Magnetic moments of Li2MnPtO4 (P2/c)

The starting structure is that of Li2VCrO4 (P2/c), with Cr replaced by Mn, and V replaced by Pt.

VASP relaxed the atoms and the lattice in PBE+U, with PBE PAW potentials (Li_sv, O, Mn_pv, Pt), a 520 eV cutoff, Gaussian smearing of 0.05 eV, U = 3.9 eV on Mn d and 5×4×5 k-points along the computed cell's own vectors. r2SCAN was run once at that geometry, with no U, from the same starting spins. The spins are collinear and spin–orbit coupling is left out, so no moment has an orbital part. An atom's moment is the part within a sphere round it, so the atoms' moments needn't add up to the cell's. In a test, such moments on V to Ni lay typically 0.2 to 0.4 μB from measured ordered moments. In a test, a search of spin orders like the one below ended with antiparallel spins for three in four known antiferromagnets, and with parallel ones for seven in eight ferromagnets.

Computing times, on virtual CPUs of a shared Intel Xeon server
Method | k-points | Work | Runs | Total CPU time
PBE+U (VASP) | 5×4×5 | 1 cell of 16 atoms, relaxed | 6 | 46 min
r2SCAN (VASP) | 5×4×5 | 1 cell of 16 atoms, fixed geometry | 1 | 22 min
A total includes any relaxation, mostly from another method's geometry, and further runs for band edges, spin states, other properties or references, whose cells and meshes can differ.

The PBE+U formation energy is against the pure elements, each relaxed by the same method but with no U on Mn. It includes the fitted corrections of Wang et al. (2021) that the Materials Project uses: −0.687 eV for each O and −1.668 eV for each Mn. In a test on known compounds, such values lay typically 0.05 eV per atom from measured enthalpies, and over 0.18 in one case of ten. It doesn't show whether the crystal is stable against other compounds.

The crystal is monoclinic (P2/c). Its 16-atom cell in POSCAR format:
Li2MnPtO4
1.0
5.1973 0 -0.0297
0 6.2482 0
-1.7203 0 5.0661
Li O Mn Pt
4 8 2 2
Direct
0 0.1412 0.25
0 0.6522 0.25
0 0.3478 0.75
0 0.8588 0.75
0.7291 0.1131 0.5019
0.7441 0.6486 0.4826
0.2559 0.3514 0.5174
0.7441 0.3514 0.9826
0.2709 0.8869 0.4981
0.2709 0.1131 0.9981
0.7291 0.8869 0.0019
0.2559 0.6486 0.0174
0.5 0.3886 0.25
0.5 0.6114 0.75
0.5 0.8793 0.25
0.5 0.1207 0.75

Spin moments in μB, in the same order of atoms:
PBE+U: 0.00 0.00 0.00 0.00 0.02 0.00 0.00 0.00 −0.02 0.02 −0.02 0.00 4.59 −4.59 0.01 −0.01
r2SCAN: 0.00 0.00 0.00 0.00 0.03 0.01 −0.01 −0.01 −0.03 0.03 −0.03 0.01 4.50 −4.50 0.01 −0.01

Property | Method and value
Net spin moment of the 16-atom cell | PBE+U gives 0.00 μB, r2SCAN gives 0.00 μB
Formation energy | PBE+U gives −1.757 eV/atom
Volume | PBE+U gives 10.26 Å³ per atom

In PBE+U the state given has antiparallel spins that cancel, and a gap at the computed k-points. Its spins started with sizes of 5 μB on Mn. The crystal was first relaxed from a start with parallel spins, and one other pattern of signs was then tried at that geometry. That lay 27 meV per atom of Mn below the first state, so it was relaxed in its turn and is the one given. The first had parallel spins, with a net moment of 10.00 μB for this cell. An order that wasn't tried may lie lower. The relaxation kept the symmetry of the atoms and their starting spins. Any distortions of under 0.02 Å were then averaged out.